Crystal record: YCo4C4 (P42/nmc)

The starting structure is that of HoRh4B4 (P42/nmc), with Rh replaced by Co, Ho replaced by Y, and B replaced by C.

VASP relaxed the atoms and the lattice in PBE, with PBE PAW potentials (C, Co, Y_sv), a 520 eV cutoff, Gaussian smearing of 0.1 eV and 6×6×4 k-points along the computed cell's own vectors. The spins are collinear and spin–orbit coupling is left out, so no moment has an orbital part. An atom's moment is the part within a sphere round it, so the atoms' moments needn't add up to the cell's.

Computing times, on virtual CPUs of a shared server
Method | k-points | Work | Runs | Total CPU time
PBE (VASP) | 6×6×4 | 1 cell of 18 atoms, relaxed | 5 | 71 min
A total includes any relaxation, mostly from another method's geometry, and further runs for band edges, spin states, other properties or references, whose cells and meshes can differ.

The PBE formation energy is against the pure elements, each relaxed by the same method, and has no fitted corrections. In a test on known compounds, such values lay typically 0.05 eV per atom from measured enthalpies, and over 0.18 in one case of ten.

The crystal is tetragonal, P42/nmc (No. 137, origin choice 1), with a = 4.826 Å, c = 7.093 Å. These and the sites are of the conventional cell, and the computed one has 18 atoms.

Element | Site | Position | Spin moment in PBE (μB)
C | 8g | 0.3489, 0, 0.3530 | 0.00
Co | 8g | 0, 0.2477, 0.3555 | 0.00
Y | 2a | 0, 0, 0 | 0.00

Net spin moment of the 18-atom cell: PBE gives 0.00 μB
Formation energy: PBE gives 0.143 eV/atom
Volume: PBE gives 9.18 Å³ per atom

In PBE the state given has no atom with a moment of 0.1 μB or more, and no gap or one of under 0.1 eV. Its spins started with sizes of 2.5 μB on Co. The crystal was first relaxed from a start with parallel spins, and two other patterns of signs were then tried at that geometry. Both ended with much the same moments as the first. An order that wasn't tried may lie lower. The relaxation kept the symmetry of the atoms and their starting spins. Any distortions of under 0.02 Å were then averaged out.

As the formation energy is positive, the crystal is unstable against its elements in this method.